Relaxed structures: CuGaS2

In CuGaS2, one Ga atom in 8 was replaced by Al, Si or Hg. All runs used one cell of 32 atoms, in which the atoms and the lattice relaxed.

Al substituting for Ga in CuGaS2 (I-42d), 1 in 8, relaxed in PBEsol (GPAW):
{"group": "I-4", "cell": {"a": 7.506, "c": 21.068}, "sites": [["Al", "2d", 0, 0.5, 0.75], ["Cu", "4e", 0, 0, 0.2503], ["Cu", "4f", 0, 0.5, 0.0006], ["Cu", "8g", 0.2487, 0.2511, 0.8745], ["Ga", "2a", 0, 0, 0], ["Ga", "2b", 0, 0, 0.5], ["Ga", "2c", 0, 0.5, 0.25], ["Ga", "8g", 0.2498, 0.25, 0.6251], ["S", "8g", 0.0015, 0.2504, 0.8114], ["S", "8g", 0.003, 0.7464, 0.5623], ["S", "8g", 0.0035, 0.247, 0.3126], ["S", "8g", 0.0037, 0.7476, 0.0629]]}

Si substituting for Ga in CuGaS2 (I-42d), 1 in 8, relaxed in PBEsol (GPAW):
{"group": "I-4", "cell": {"a": 7.512, "c": 21.127}, "sites": [["Cu", "4e", 0, 0, 0.2506], ["Cu", "4f", 0, 0.5, 0.0001], ["Cu", "8g", 0.2468, 0.2531, 0.8737], ["Ga", "2a", 0, 0, 0], ["Ga", "2b", 0, 0, 0.5], ["Ga", "2c", 0, 0.5, 0.25], ["Ga", "8g", 0.2466, 0.2511, 0.1242], ["S", "8g", 0.0005, 0.2485, 0.8109], ["S", "8g", 0.0019, 0.7466, 0.5627], ["S", "8g", 0.0034, 0.2475, 0.3126], ["S", "8g", 0.0078, 0.7467, 0.0623], ["Si", "2d", 0, 0.5, 0.75]]}

Hg substituting for Ga in CuGaS2 (I-42d), 1 in 8, relaxed in PBEsol (GPAW):
{"group": "I-4", "cell": {"a": 7.515, "c": 21.388}, "sites": [["Cu", "4e", 0, 0, 0.2494], ["Cu", "4f", 0, 0.5, 0.5047], ["Cu", "8g", 0.2449, 0.745, 0.1227], ["Ga", "2a", 0, 0, 0], ["Ga", "2b", 0, 0, 0.5], ["Ga", "2c", 0, 0.5, 0.25], ["Ga", "8g", 0.2441, 0.2495, 0.1243], ["Hg", "2d", 0, 0.5, 0.75], ["S", "8g", 0.0023, 0.7504, 0.564], ["S", "8g", 0.0025, 0.2469, 0.3124], ["S", "8g", 0.0026, 0.7407, 0.059], ["S", "8g", 0.0064, 0.2303, 0.8184]]}
